Computed properties of PdIr3Co6 (Pm)

This crystal was derived from Ir2Co3 (R-3m; itself made from Co by substitution) by replacing 25% of the Ir by Pd in an ordered pattern.

How was it computed?
Structure relaxed by PBEsol in the program VASP. Relaxed separately: the machine-learned potential SevenNet-0.

Computing times, on virtual CPUs of a shared server
Method | k-points | One run
PBEsol (VASP) | 12×7×3 | 3.9 min on 8 CPUs
SevenNet-0 | n/a | under 1 s on 1 CPU
One run is the wall time to compute the 10-atom cell from scratch, at fixed geometry with those k-points, plus any analysis of its bands, orbitals and charges, which differs between methods.

The density of states is a broadened average over interpolated bands, and can be 20% or more from the value at the Fermi level itself. The spins were started parallel, and another order may lie lower.

Where are the atoms?
The crystal is monoclinic (Pm). Its primitive cell in POSCAR format:
PdIr3Co6
1.0
1.3051 2.2606 0
3.9245 -2.2658 -0.0012
1.3106 -0.7567 -10.3203
Co Pd Ir
6 1 3
Direct
0 0.0067 0.0002
0.5 0.4947 0.9972
0.5 0.6998 0.4118
0 0.192 0.4076
0.5 0.3005 0.5905
0 0.8065 0.5928
0 0.5991 0.2032
0.5 0.0993 0.202
0 0.4011 0.7955
0.5 0.9002 0.7994

What does the calculation predict?
Property | PBEsol | SevenNet-0
Formation energy (eV/atom) | 0.101 | 0.086
Spin moment per atom (μB) | 1.07 | n/a
Volume per atom (Å³) | 12.21 | 12.57
Bulk modulus (GPa) | n/a | 218
Density of states within 0.4 eV of E_F (states/eV per atom) | 1.28 | n/a

It has no band gap in PBEsol, and the states at the Fermi level are mainly Co d and Ir d.

What is known of its stability?
At 0 K, SevenNet-0 finds no imaginary vibration in a supercell of 80 atoms. In PBEsol it is unstable against its elements.